Relaxed structures: Pb4SnS5

The amount of Li in Pb4SnS5 was varied, by putting it in place of one Pb atom (site 2 of 2) in cells of 20 and 10 atoms. In each cell the atoms and the lattice relaxed.

Pb4SnS5 (Immm), relaxed in PBE (CP2K):
{"group": "Immm", "cell": {"a": 4.243, "b": 6.005, "c": 21.22}, "sites": [["Pb", "4i", 0, 0, 0.199], ["Pb", "4i", 0, 0, 0.4005], ["S", "2d", 0, 0.5, 0], ["S", "4j", 0, 0.5, 0.2008], ["S", "4j", 0, 0.5, 0.403], ["Sn", "2a", 0, 0, 0]]}

Li substituting for Pb (site 2 of 2) in Pb4SnS5 (Immm), 12.5% Li, relaxed in r2SCAN (VASP):
20
Lattice="4.1088 0 5.8419 4.1073 0 -5.8408 -2.0536 10.4733 2.9204" pbc="T T T"
Pb 2.054 2.062 -2.92
S 4.093 4.217 -2.923
Pb 2.054 6.358 -2.92
Sn 2.054 10.449 -2.92
S 2.026 1.913 -0.002
S 6.19 1.913 0.003
Pb 0 4.249 0
Pb 4.108 4.256 0.001
S 2.104 6.272 0.001
Pb 0 8.378 0
Li 4.108 8.552 0.001
S 2.111 10.386 -0.003
S 4.094 8.489 2.834
Pb 2.054 2.056 2.921
S 4.123 4.217 2.924
Pb 2.054 6.37 2.921
Sn 2.054 10.398 2.921
S 0.015 8.489 3.008
S 2.005 6.272 5.841
S 1.998 10.386 5.845

Li substituting for Pb (site 2 of 2) in Pb4SnS5 (Immm), 12.5% Li, relaxed in LDA (VASP):
20
Lattice="4.0256 0 5.7317 4.0289 0 -5.734 -2.0144 10.2444 2.867" pbc="T T T"
Pb 2.014 2.005 -2.867
S 4.021 4.13 -2.872
Pb 2.014 6.217 -2.867
Sn 2.014 10.206 -2.867
S 1.993 1.915 -0.003
S 6.062 1.915 0.001
Pb 0 4.149 0
Pb 4.027 4.131 -0.001
S 2.086 6.174 0.001
Pb 0 8.18 0
Li 4.027 8.237 -0.001
S 2.071 10.164 -0.002
S 4.024 8.309 2.77
Pb 2.013 2.013 2.866
S 4.033 4.13 2.87
Pb 2.013 6.225 2.866
Sn 2.013 10.184 2.866
S 0.002 8.309 2.961
S 1.939 6.174 5.731
S 1.954 10.164 5.734

Li substituting for Pb (site 2 of 2) in Pb4SnS5 (Immm), 12.5% Li, relaxed in PBE (CP2K):
20
Lattice="4.1583 0 5.9067 4.1601 0 -5.908 -2.08 10.5587 2.954" pbc="T T T"
Pb 2.08 2.07 -2.954
S 4.151 4.246 -2.955
Pb 2.08 6.401 -2.954
Sn 2.08 10.521 -2.954
S 2.077 1.955 -0.002
S 6.242 1.955 0.001
Pb 0 4.284 0
Pb 4.159 4.277 -0.001
S 2.116 6.326 0.001
Pb 0 8.445 0
Li 4.159 8.618 -0.001
S 2.136 10.478 0.001
S 4.156 8.544 2.865
Pb 2.079 2.073 2.953
S 4.167 4.246 2.954
Pb 2.079 6.411 2.953
S 0.002 8.544 3.042
Sn 2.079 10.503 2.953
S 2.042 6.326 5.906
S 2.022 10.478 5.906

Li substituting for Pb (site 2 of 2) in Pb4SnS5 (Immm), 25% Li, relaxed in r2SCAN (VASP):
10
Lattice="4.0299 0 0 0 0 5.794 -2.015 -10.3374 -2.897" pbc="T T T"
Pb 0 -8.41 0
S 2.015 -6.124 0
Pb 0 -4.043 0
S 2.015 -1.896 0
Sn 0 -0.109 0
S 0 -8.546 2.897
Pb 2.015 -6.028 2.897
S 0 -4.053 2.897
Li 2.015 -1.972 2.897
S 0 -0.167 2.897

Li substituting for Pb (site 2 of 2) in Pb4SnS5 (Immm), 25% Li, relaxed in LDA (VASP):
10
Lattice="3.9739 0 0 0 0 5.6922 -1.987 -10.0346 -2.8461" pbc="T T T"
Pb 0 -8.161 0
S 1.987 -5.967 0
Pb 0 -3.918 0
S 1.987 -1.863 0
Sn 0 -0.089 0
S 0 -8.227 2.846
Pb 1.987 -5.876 2.846
S 0 -3.897 2.846
Li 1.987 -1.959 2.846
S 0 -0.181 2.846

Li substituting for Pb (site 2 of 2) in Pb4SnS5 (Immm), 25% Li, relaxed in PBE (CP2K):
10
Lattice="4.1021 0 0 0 0 5.8636 -2.0511 -10.3637 -2.9318" pbc="T T T"
Pb 0 -8.435 0
S 2.051 -6.147 0
Pb 0 -4.058 0
S 2.051 -1.922 0
Sn 0 -0.098 0
S 0 -8.524 2.932
Pb 2.051 -6.061 2.932
S 0 -4.066 2.932
Li 2.051 -1.98 2.932
S 0 -0.165 2.932
